Relaxed structures: Nb4InGaC2

Biaxial strain was applied to Nb4InGaC2 in the (0001) plane. Positive strain is tensile. Indices refer to the conventional cell of the ordered crystal (P-6m2). The atoms and the rest of the lattice relaxed, so that the only stress is the imposed one.

Nb4InGaC2 (P-6m2), relaxed in PBEsol (GPAW):
{"group": "P-6m2", "cell": {"a": 3.135, "c": 13.897}, "sites": [["C", "2h", "1/3", "2/3", 0.2585], ["Ga", "1b", 0, 0, 0.5], ["In", "1e", "2/3", "1/3", 0], ["Nb", "2g", 0, 0, 0.173], ["Nb", "2i", "2/3", "1/3", 0.3449]]}

Nb4InGaC2 (P-6m2), -0.8% biaxial strain in the (0001) plane, relaxed in r2SCAN (VASP):
{"group": "P-6m2", "cell": {"a": 3.134, "c": 14.1}, "sites": [["C", "2h", "1/3", "2/3", 0.259], ["Ga", "1b", 0, 0, 0.5], ["In", "1e", "2/3", "1/3", 0], ["Nb", "2g", 0, 0, 0.1732], ["Nb", "2i", "2/3", "1/3", 0.3459]]}

Nb4InGaC2 (P-6m2), -0.8% biaxial strain in the (0001) plane, relaxed in PBEsol (GPAW):
{"group": "P-6m2", "cell": {"a": 3.109, "c": 13.995}, "sites": [["C", "2h", "1/3", "2/3", 0.2584], ["Ga", "1b", 0, 0, 0.5], ["In", "1e", "2/3", "1/3", 0], ["Nb", "2g", 0, 0, 0.1727], ["Nb", "2i", "2/3", "1/3", 0.345]]}

Nb4InGaC2 (P-6m2), -1.6% biaxial strain in the (0001) plane, relaxed in r2SCAN (VASP):
{"group": "P-6m2", "cell": {"a": 3.109, "c": 14.199}, "sites": [["C", "2h", "1/3", "2/3", 0.2589], ["Ga", "1b", 0, 0, 0.5], ["In", "1e", "2/3", "1/3", 0], ["Nb", "2g", 0, 0, 0.1728], ["Nb", "2i", "2/3", "1/3", 0.3462]]}

Nb4InGaC2 (P-6m2), -1.6% biaxial strain in the (0001) plane, relaxed in PBEsol (GPAW):
{"group": "P-6m2", "cell": {"a": 3.084, "c": 14.091}, "sites": [["C", "2h", "1/3", "2/3", 0.2583], ["Ga", "1b", 0, 0, 0.5], ["In", "1e", "2/3", "1/3", 0], ["Nb", "2g", 0, 0, 0.1724], ["Nb", "2i", "2/3", "1/3", 0.3452]]}

Nb4InGaC2 (P-6m2), -2.4% biaxial strain in the (0001) plane, relaxed in r2SCAN (VASP):
{"group": "P-6m2", "cell": {"a": 3.084, "c": 14.296}, "sites": [["C", "2h", "1/3", "2/3", 0.2589], ["Ga", "1b", 0, 0, 0.5], ["In", "1e", "2/3", "1/3", 0], ["Nb", "2g", 0, 0, 0.1724], ["Nb", "2i", "2/3", "1/3", 0.3465]]}

Nb4InGaC2 (P-6m2), -2.4% biaxial strain in the (0001) plane, relaxed in PBEsol (GPAW):
{"group": "P-6m2", "cell": {"a": 3.059, "c": 14.187}, "sites": [["C", "2h", "1/3", "2/3", 0.2582], ["Ga", "1b", 0, 0, 0.5], ["In", "1e", "2/3", "1/3", 0], ["Nb", "2g", 0, 0, 0.172], ["Nb", "2i", "2/3", "1/3", 0.3454]]}

Nb4InGaC2 (P-6m2), -2.4% biaxial strain in the (0001) plane, other dimensions held, relaxed in r2SCAN (VASP):
{"group": "P-6m2", "cell": {"a": 3.084, "c": 14.001}, "sites": [["C", "2h", "1/3", "2/3", 0.2589], ["Ga", "1b", 0, 0, 0.5], ["In", "1e", "2/3", "1/3", 0], ["Nb", "2g", 0, 0, 0.1717], ["Nb", "2i", "2/3", "1/3", 0.3472]]}

Nb4InGaC2 (P-6m2), -2.4% biaxial strain in the (0001) plane, other dimensions held, relaxed in PBEsol (GPAW):
{"group": "P-6m2", "cell": {"a": 3.059, "c": 13.897}, "sites": [["C", "2h", "1/3", "2/3", 0.2583], ["Ga", "1b", 0, 0, 0.5], ["In", "1e", "2/3", "1/3", 0], ["Nb", "2g", 0, 0, 0.1713], ["Nb", "2i", "2/3", "1/3", 0.3461]]}
